Relaxed structures: ZrSn4S4Se6

In ZrSn4S4Se6, every Zr atom was replaced by Ti or Hf. Each began in the structure of ZrSn4S4Se6, and the atoms and the lattice relaxed within its symmetry.

ZrSn4S4Se6 (P3m1), relaxed in r2SCAN+D3(BJ) (VASP):
{"group": "P3m1", "cell": {"a": 3.757, "c": 30.472}, "sites": [["S", "1b", "1/3", "2/3", 0.0485], ["S", "1b", "1/3", "2/3", 0.4468], ["S", "1c", "2/3", "1/3", 0.353], ["S", "1c", "2/3", "1/3", 0.7505], ["Se", "1b", "1/3", "2/3", 0.2533], ["Se", "1b", "1/3", "2/3", 0.6512], ["Se", "1b", "1/3", "2/3", 0.8498], ["Se", "1c", "2/3", "1/3", 0.1487], ["Se", "1c", "2/3", "1/3", 0.5465], ["Se", "1c", "2/3", "1/3", 0.9507], ["Sn", "1a", 0, 0, 0.201], ["Sn", "1a", 0, 0, 0.3999], ["Sn", "1a", 0, 0, 0.5989], ["Sn", "1a", 0, 0, 0.7977], ["Zr", "1a", 0, 0, 0.0034]]}

ZrSn4S4Se6 (P3m1), relaxed in rev-vdW-DF2 (VASP):
{"group": "P3m1", "cell": {"a": 3.78, "c": 30.087}, "sites": [["S", "1b", "1/3", "2/3", 0.0487], ["S", "1b", "1/3", "2/3", 0.4485], ["S", "1c", "2/3", "1/3", 0.3518], ["S", "1c", "2/3", "1/3", 0.7485], ["Se", "1b", "1/3", "2/3", 0.2557], ["Se", "1b", "1/3", "2/3", 0.6527], ["Se", "1b", "1/3", "2/3", 0.8509], ["Se", "1c", "2/3", "1/3", 0.1478], ["Se", "1c", "2/3", "1/3", 0.5448], ["Se", "1c", "2/3", "1/3", 0.9494], ["Sn", "1a", 0, 0, 0.2018], ["Sn", "1a", 0, 0, 0.4002], ["Sn", "1a", 0, 0, 0.5988], ["Sn", "1a", 0, 0, 0.7972], ["Zr", "1a", 0, 0, 0.0032]]}

ZrSn4S4Se6 (P3m1), relaxed in LDA (GPAW):
{"group": "P3m1", "cell": {"a": 3.715, "c": 29.123}, "sites": [["S", "1b", "1/3", "2/3", 0.0495], ["S", "1b", "1/3", "2/3", 0.4495], ["S", "1c", "2/3", "1/3", 0.3509], ["S", "1c", "2/3", "1/3", 0.7473], ["Se", "1b", "1/3", "2/3", 0.2569], ["Se", "1b", "1/3", "2/3", 0.6538], ["Se", "1b", "1/3", "2/3", 0.8516], ["Se", "1c", "2/3", "1/3", 0.1472], ["Se", "1c", "2/3", "1/3", 0.544], ["Se", "1c", "2/3", "1/3", 0.948], ["Sn", "1a", 0, 0, 0.2021], ["Sn", "1a", 0, 0, 0.4002], ["Sn", "1a", 0, 0, 0.5989], ["Sn", "1a", 0, 0, 0.797], ["Zr", "1a", 0, 0, 0.003]]}

TiSn4S4Se6 (P3m1), relaxed in r2SCAN+D3(BJ) (VASP) (doubtful: two programs disagree under rev-vdW-DF2):
{"group": "P3m1", "cell": {"a": 3.715, "c": 30.334}, "sites": [["S", "1b", "1/3", "2/3", 0.0445], ["S", "1b", "1/3", "2/3", 0.4461], ["S", "1c", "2/3", "1/3", 0.3509], ["S", "1c", "2/3", "1/3", 0.7537], ["Se", "1b", "1/3", "2/3", 0.2499], ["Se", "1b", "1/3", "2/3", 0.6532], ["Se", "1b", "1/3", "2/3", 0.8544], ["Se", "1c", "2/3", "1/3", 0.1439], ["Se", "1c", "2/3", "1/3", 0.5471], ["Se", "1c", "2/3", "1/3", 0.955], ["Sn", "1a", 0, 0, 0.1969], ["Sn", "1a", 0, 0, 0.3985], ["Sn", "1a", 0, 0, 0.6001], ["Sn", "1a", 0, 0, 0.8015], ["Ti", "1a", 0, 0, 0.0044]]}

TiSn4S4Se6 (P3m1), relaxed in rev-vdW-DF2 (VASP) (doubtful: two programs disagree under rev-vdW-DF2):
{"group": "P3m1", "cell": {"a": 3.74, "c": 29.941}, "sites": [["S", "1b", "1/3", "2/3", 0.0442], ["S", "1b", "1/3", "2/3", 0.4476], ["S", "1c", "2/3", "1/3", 0.3496], ["S", "1c", "2/3", "1/3", 0.7522], ["Se", "1b", "1/3", "2/3", 0.2518], ["Se", "1b", "1/3", "2/3", 0.655], ["Se", "1b", "1/3", "2/3", 0.8561], ["Se", "1c", "2/3", "1/3", 0.1425], ["Se", "1c", "2/3", "1/3", 0.5457], ["Se", "1c", "2/3", "1/3", 0.9534], ["Sn", "1a", 0, 0, 0.1972], ["Sn", "1a", 0, 0, 0.3987], ["Sn", "1a", 0, 0, 0.6004], ["Sn", "1a", 0, 0, 0.8016], ["Ti", "1a", 0, 0, 0.0041]]}

HfSn4S4Se6 (P3m1), relaxed in r2SCAN+D3(BJ) (VASP):
{"group": "P3m1", "cell": {"a": 3.747, "c": 30.543}, "sites": [["Hf", "1a", 0, 0, 0.0033], ["S", "1b", "1/3", "2/3", 0.0475], ["S", "1b", "1/3", "2/3", 0.4468], ["S", "1c", "2/3", "1/3", 0.353], ["S", "1c", "2/3", "1/3", 0.7505], ["Se", "1b", "1/3", "2/3", 0.2532], ["Se", "1b", "1/3", "2/3", 0.6514], ["Se", "1b", "1/3", "2/3", 0.8498], ["Se", "1c", "2/3", "1/3", 0.1485], ["Se", "1c", "2/3", "1/3", 0.5467], ["Se", "1c", "2/3", "1/3", 0.9517], ["Sn", "1a", 0, 0, 0.2009], ["Sn", "1a", 0, 0, 0.4], ["Sn", "1a", 0, 0, 0.5991], ["Sn", "1a", 0, 0, 0.7977]]}

HfSn4S4Se6 (P3m1), relaxed in rev-vdW-DF2 (VASP):
{"group": "P3m1", "cell": {"a": 3.772, "c": 30.166}, "sites": [["Hf", "1a", 0, 0, 0.0033], ["S", "1b", "1/3", "2/3", 0.048], ["S", "1b", "1/3", "2/3", 0.4484], ["S", "1c", "2/3", "1/3", 0.3519], ["S", "1c", "2/3", "1/3", 0.7484], ["Se", "1b", "1/3", "2/3", 0.2557], ["Se", "1b", "1/3", "2/3", 0.6527], ["Se", "1b", "1/3", "2/3", 0.8507], ["Se", "1c", "2/3", "1/3", 0.1479], ["Se", "1c", "2/3", "1/3", 0.5448], ["Se", "1c", "2/3", "1/3", 0.9505], ["Sn", "1a", 0, 0, 0.2018], ["Sn", "1a", 0, 0, 0.4002], ["Sn", "1a", 0, 0, 0.5988], ["Sn", "1a", 0, 0, 0.797]]}

HfSn4S4Se6 (P3m1), relaxed in LDA (GPAW):
{"group": "P3m1", "cell": {"a": 3.707, "c": 29.257}, "sites": [["Hf", "1a", 0, 0, 0.0032], ["S", "1b", "1/3", "2/3", 0.0492], ["S", "1b", "1/3", "2/3", 0.4494], ["S", "1c", "2/3", "1/3", 0.351], ["S", "1c", "2/3", "1/3", 0.7471], ["Se", "1b", "1/3", "2/3", 0.2573], ["Se", "1b", "1/3", "2/3", 0.6531], ["Se", "1b", "1/3", "2/3", 0.8511], ["Se", "1c", "2/3", "1/3", 0.1479], ["Se", "1c", "2/3", "1/3", 0.5437], ["Se", "1c", "2/3", "1/3", 0.9492], ["Sn", "1a", 0, 0, 0.2026], ["Sn", "1a", 0, 0, 0.4002], ["Sn", "1a", 0, 0, 0.5984], ["Sn", "1a", 0, 0, 0.7966]]}
